Magnetic moments of AuVF6 (P42/mcm)

The starting structure is that of AgNbF6 (P42/mcm), with Nb replaced by V, and Ag replaced by Au.

Method
VASP relaxed the atoms and the lattice in PBE+U, with PBE PAW potentials (F, V_pv, Au), a 520 eV cutoff, Gaussian smearing of 0.05 eV, U = 3.25 eV on V d and 5×5×3 k-points along the computed cell's own vectors. r2SCAN was run once at that geometry, with no U, from the same starting spins. The spins are collinear and spin–orbit coupling is left out, so no moment has an orbital part. An atom's moment is the part within a sphere round it, so the atoms' moments needn't add up to the cell's.

Computing times, on virtual CPUs of a shared Intel Xeon server
Method | k-points | Work | Runs | Total CPU time
PBE+U (VASP) | 5×5×3 | 1 cell of 16 atoms, relaxed | 3 | 34 min
r2SCAN (VASP) | 5×5×3 | 1 cell of 16 atoms, fixed geometry | 1 | 4.8 h
A total includes any relaxation, mostly from another method's geometry, and further runs for band edges, spin states, other properties or references, whose cells and meshes can differ.

A machine-learned potential finds that the relaxed structure, once disturbed, distorts and gains about 45 meV per atom or more. The PBE+U formation energy is against the pure elements, each relaxed by the same method but with no U on V. It includes the fitted corrections of Wang et al. (2021) that the Materials Project uses: −0.462 eV for each F and −1.700 eV for each V. In a test on known compounds, such values lay typically 0.05 eV per atom from measured enthalpies, and over 0.18 in one case of ten. It doesn't show whether the crystal is stable against other compounds.

Results
Property | Method and value
Net spin moment of the 16-atom cell | PBE+U gives 0.00 μB, r2SCAN gives 0.00 μB
Formation energy | PBE+U gives −2.244 eV/atom
Volume | PBE+U gives 14.24 Å³ per atom

In PBE+U the state given has no atom with a moment of 0.1 μB or more, and a gap at the computed k-points. Its spins started with sizes of 3 μB on V. The crystal was first relaxed from a start with parallel spins, and one other pattern of signs was then tried at that geometry. That ended with much the same moments as the first. An order that wasn't tried may lie lower. The relaxation kept the symmetry of the atoms and their starting spins. Any distortions of under 0.02 Å were then averaged out.

Structure
The crystal is tetragonal, P42/mcm (No. 132), with a = 4.923 Å, c = 9.404 Å. These and the sites are of the conventional cell, and the computed one has 16 atoms.

Element | Site | Position | Spin moment in PBE+U (μB) | Spin moment in r2SCAN (μB)
F | 8o | 0.1870, 0.1870, 0.1369 | 0.00 | 0.00
F | 4j | 0.2616, 0.7384, 0 | 0.00 | 0.00
V | 2a | 0, 0, 0 | 0.00 | 0.00
Au | 2d | 1/2, 1/2, 1/4 | 0.00 | 0.00